IrNiSi2 (Pmc21)

The starting structure is that of NiSi (Pnma), with 1/2 of the Ni replaced by Ir in one ordered arrangement.

Method
The geometry is from PBE (VASP, 450 eV cutoff) under symmetry constraints. Values from the machine-learned potential PET-OMat-S follow a separate relaxation.

Computing times, on virtual CPUs of a shared server
Method | k-points | One run
PBE (VASP) | 11×6×7 | 2.7 min on 2 CPUs
PET-OMat-S | n/a | under 1 s on 1 CPU
One run is the wall time to compute the 8-atom cell from scratch, at fixed geometry with those k-points, plus any analysis of its bands, orbitals and charges, which differs between methods.

The density of states is a broadened average over interpolated bands, and can be 20% or more from the value at the Fermi level itself. The properties listed below are for a state with no moment on Ni.

Structure
The crystal is orthorhombic (Pmc21). Its primitive cell in JSON:
{"lattice_angstrom": [[3.3, 0.0, 0.0], [0.0, 5.9783, 0.0], [0.0, 0.0, 5.432]], "species": ["Si", "Si", "Si", "Si", "Ni", "Ni", "Ir", "Ir"], "fractional": [[0.0, 0.3112, 0.1797], [0.5, 0.1693, 0.8217], [0.0, 0.6888, 0.6797], [0.5, 0.8307, 0.3217], [0.0, 0.0482, 0.5031], [0.0, 0.9518, 0.0031], [0.5, 0.4369, 0.4955], [0.5, 0.5631, 0.9955]]}

Stability
At 0 K, PET-OMat-S finds no imaginary vibration in a supercell of 32 atoms.

Properties
Property | PBE | PET-OMat-S
Formation energy (eV/atom) | −0.601 | −0.585
Volume per atom (Å³) | 13.40 | 13.32
Bulk modulus (GPa) | n/a | 186
Density of states at E_F (states/eV per atom) | 0.34 | n/a

It has no band gap in PBE, and the states at the Fermi level are mainly Ir d and Ni d.